Relaxed structures: Ti3Al

Biaxial strain was applied to Ti3Al in the (11-20) plane. Positive strain is tensile. The atoms and the rest of the lattice relaxed, so that the only stress is the imposed one.

Ti3Al (P63/mmc), relaxed in N12 (VASP):
{"group": "P6_3/mmc", "cell": {"a": 5.679, "c": 4.654}, "sites": [["Al", "2c", "1/3", "2/3", 0.25], ["Ti", "6h", 0.1701, 0.3402, 0.75]]}

Ti3Al (P63/mmc), -1% biaxial strain in the (11-20) plane, relaxed in r2SCAN (our DFT code):
{"group": "Cmcm", "cell": {"a": 5.793, "b": 9.853, "c": 4.585}, "sites": [["Al", "4c", 0, 0.3331, 0.75], ["Ti", "4c", 0, 0.1677, 0.25], ["Ti", "8g", 0.2423, 0.4136, 0.25]]}

Ti3Al (P63/mmc), -1% biaxial strain in the (11-20) plane, relaxed in PBEsol (our DFT code):
{"group": "Cmcm", "cell": {"a": 5.735, "b": 9.751, "c": 4.563}, "sites": [["Al", "4c", 0, 0.333, 0.75], ["Ti", "4c", 0, 0.167, 0.25], ["Ti", "8g", 0.2431, 0.4139, 0.25]]}

Ti3Al (P63/mmc), -1% biaxial strain in the (11-20) plane, relaxed in N12 (VASP):
{"group": "Cmcm", "cell": {"a": 5.724, "b": 9.738, "c": 4.607}, "sites": [["Al", "4c", 0, 0.3335, 0.75], ["Ti", "4c", 0, 0.1666, 0.25], ["Ti", "8g", 0.2434, 0.4135, 0.25]]}

Ti3Al (P63/mmc), -1% biaxial strain in the (11-20) plane, relaxed in r2SCAN+D3(BJ)-ATM (our DFT code):
{"group": "Cmcm", "cell": {"a": 5.768, "b": 9.809, "c": 4.566}, "sites": [["Al", "4c", 0, 0.3331, 0.75], ["Ti", "4c", 0, 0.1677, 0.25], ["Ti", "8g", 0.2424, 0.4135, 0.25]]}

Ti3Al (P63/mmc), -1% biaxial strain in the (11-20) plane, relaxed in HSE06 (our DFT code):
{"group": "Cmcm", "cell": {"a": 5.797, "b": 9.843, "c": 4.56}, "sites": [["Al", "4c", 0, 0.3333, 0.75], ["Ti", "4c", 0, 0.1677, 0.25], ["Ti", "8g", 0.2433, 0.4138, 0.25]]}

Ti3Al (P63/mmc), -0.5% biaxial strain in the (11-20) plane, relaxed in r2SCAN (our DFT code):
{"group": "Cmcm", "cell": {"a": 5.77, "b": 9.903, "c": 4.608}, "sites": [["Al", "4c", 0, 0.3332, 0.75], ["Ti", "4c", 0, 0.1692, 0.25], ["Ti", "8g", 0.2431, 0.4141, 0.25]]}

Ti3Al (P63/mmc), -0.5% biaxial strain in the (11-20) plane, relaxed in PBEsol (our DFT code):
{"group": "Cmcm", "cell": {"a": 5.712, "b": 9.8, "c": 4.586}, "sites": [["Al", "4c", 0, 0.3331, 0.75], ["Ti", "4c", 0, 0.1684, 0.25], ["Ti", "8g", 0.2438, 0.4144, 0.25]]}

Ti3Al (P63/mmc), -0.5% biaxial strain in the (11-20) plane, relaxed in N12 (VASP):
{"group": "Cmcm", "cell": {"a": 5.702, "b": 9.787, "c": 4.631}, "sites": [["Al", "4c", 0, 0.3334, 0.75], ["Ti", "4c", 0, 0.1682, 0.25], ["Ti", "8g", 0.244, 0.4142, 0.25]]}

Ti3Al (P63/mmc), -0.5% biaxial strain in the (11-20) plane, relaxed in r2SCAN+D3(BJ)-ATM (our DFT code):
{"group": "Cmcm", "cell": {"a": 5.745, "b": 9.859, "c": 4.589}, "sites": [["Al", "4c", 0, 0.3332, 0.75], ["Ti", "4c", 0, 0.1689, 0.25], ["Ti", "8g", 0.243, 0.414, 0.25]]}

Ti3Al (P63/mmc), -0.5% biaxial strain in the (11-20) plane, relaxed in HSE06 (our DFT code):
{"group": "Cmcm", "cell": {"a": 5.764, "b": 9.893, "c": 4.583}, "sites": [["Al", "4c", 0, 0.3332, 0.75], ["Ti", "4c", 0, 0.1691, 0.25], ["Ti", "8g", 0.2438, 0.4144, 0.25]]}

Ti3Al (P63/mmc), +0.5% biaxial strain in the (11-20) plane, relaxed in r2SCAN (our DFT code):
{"group": "Cmcm", "cell": {"a": 5.723, "b": 10.002, "c": 4.654}, "sites": [["Al", "4c", 0, 0.3334, 0.25], ["Ti", "4c", 0, 0.1721, 0.75], ["Ti", "8g", 0.2449, 0.4152, 0.75]]}

Ti3Al (P63/mmc), +0.5% biaxial strain in the (11-20) plane, relaxed in PBEsol (our DFT code):
{"group": "Cmcm", "cell": {"a": 5.663, "b": 9.899, "c": 4.632}, "sites": [["Al", "4c", 0, 0.3335, 0.25], ["Ti", "4c", 0, 0.1716, 0.75], ["Ti", "8g", 0.2459, 0.4156, 0.75]]}

Ti3Al (P63/mmc), +0.5% biaxial strain in the (11-20) plane, relaxed in N12 (VASP):
{"group": "Cmcm", "cell": {"a": 5.657, "b": 9.886, "c": 4.677}, "sites": [["Al", "4c", 0, 0.3332, 0.25], ["Ti", "4c", 0, 0.172, 0.75], ["Ti", "8g", 0.2459, 0.4158, 0.75]]}

Ti3Al (P63/mmc), +0.5% biaxial strain in the (11-20) plane, relaxed in r2SCAN+D3(BJ)-ATM (our DFT code):
{"group": "Cmcm", "cell": {"a": 5.697, "b": 9.958, "c": 4.635}, "sites": [["Al", "4c", 0, 0.3334, 0.25], ["Ti", "4c", 0, 0.1722, 0.75], ["Ti", "8g", 0.2449, 0.4153, 0.75]]}

Ti3Al (P63/mmc), +0.5% biaxial strain in the (11-20) plane, relaxed in HSE06 (our DFT code):
{"group": "Cmcm", "cell": {"a": 5.707, "b": 9.993, "c": 4.629}, "sites": [["Al", "4c", 0, 0.3335, 0.25], ["Ti", "4c", 0, 0.1723, 0.75], ["Ti", "8g", 0.2451, 0.4153, 0.75]]}

Ti3Al (P63/mmc), +1% biaxial strain in the (11-20) plane, relaxed in r2SCAN (our DFT code):
{"group": "Cmcm", "cell": {"a": 5.703, "b": 10.052, "c": 4.677}, "sites": [["Al", "4c", 0, 0.3335, 0.25], ["Ti", "4c", 0, 0.1734, 0.75], ["Ti", "8g", 0.2456, 0.4158, 0.75]]}

Ti3Al (P63/mmc), +1% biaxial strain in the (11-20) plane, relaxed in PBEsol (our DFT code):
{"group": "Cmcm", "cell": {"a": 5.643, "b": 9.948, "c": 4.655}, "sites": [["Al", "4c", 0, 0.3335, 0.25], ["Ti", "4c", 0, 0.1729, 0.75], ["Ti", "8g", 0.2466, 0.4161, 0.75]]}

Ti3Al (P63/mmc), +1% biaxial strain in the (11-20) plane, relaxed in N12 (VASP):
{"group": "Cmcm", "cell": {"a": 5.638, "b": 9.935, "c": 4.7}, "sites": [["Al", "4c", 0, 0.3331, 0.25], ["Ti", "4c", 0, 0.1734, 0.75], ["Ti", "8g", 0.2466, 0.4165, 0.75]]}

Ti3Al (P63/mmc), +1% biaxial strain in the (11-20) plane, relaxed in r2SCAN+D3(BJ)-ATM (our DFT code):
{"group": "Cmcm", "cell": {"a": 5.677, "b": 10.007, "c": 4.658}, "sites": [["Al", "4c", 0, 0.3335, 0.25], ["Ti", "4c", 0, 0.1734, 0.75], ["Ti", "8g", 0.2456, 0.4158, 0.75]]}

Ti3Al (P63/mmc), +1% biaxial strain in the (11-20) plane, relaxed in HSE06 (our DFT code):
{"group": "Cmcm", "cell": {"a": 5.683, "b": 10.042, "c": 4.652}, "sites": [["Al", "4c", 0, 0.3335, 0.25], ["Ti", "4c", 0, 0.1735, 0.75], ["Ti", "8g", 0.245, 0.4162, 0.75]]}

Ti3Al (P63/mmc), +1% biaxial strain in the (11-20) plane, other dimensions held, relaxed in r2SCAN (our DFT code):
{"group": "Cmcm", "cell": {"a": 5.746, "b": 10.052, "c": 4.677}, "sites": [["Al", "4c", 0, 0.3334, 0.25], ["Ti", "4c", 0, 0.1723, 0.75], ["Ti", "8g", 0.2449, 0.4153, 0.75]]}

Ti3Al (P63/mmc), +1% biaxial strain in the (11-20) plane, other dimensions held, relaxed in PBEsol (our DFT code):
{"group": "Cmcm", "cell": {"a": 5.687, "b": 9.948, "c": 4.655}, "sites": [["Al", "4c", 0, 0.3335, 0.25], ["Ti", "4c", 0, 0.1718, 0.75], ["Ti", "8g", 0.246, 0.4156, 0.75]]}

Ti3Al (P63/mmc), +1% biaxial strain in the (11-20) plane, other dimensions held, relaxed in N12 (VASP):
{"group": "Cmcm", "cell": {"a": 5.679, "b": 9.935, "c": 4.7}, "sites": [["Al", "4c", 0, 0.3332, 0.25], ["Ti", "4c", 0, 0.1721, 0.75], ["Ti", "8g", 0.246, 0.4158, 0.75]]}

Ti3Al (P63/mmc), +1% biaxial strain in the (11-20) plane, other dimensions held, relaxed in r2SCAN+D3(BJ)-ATM (our DFT code):
{"group": "Cmcm", "cell": {"a": 5.721, "b": 10.007, "c": 4.658}, "sites": [["Al", "4c", 0, 0.3334, 0.25], ["Ti", "4c", 0, 0.1723, 0.75], ["Ti", "8g", 0.2449, 0.4154, 0.75]]}

Ti3Al (P63/mmc), +1% biaxial strain in the (11-20) plane, other dimensions held, relaxed in HSE06 (our DFT code):
{"group": "Cmcm", "cell": {"a": 5.74, "b": 10.042, "c": 4.652}, "sites": [["Al", "4c", 0, 0.3335, 0.25], ["Ti", "4c", 0, 0.1723, 0.75], ["Ti", "8g", 0.245, 0.4152, 0.75]]}
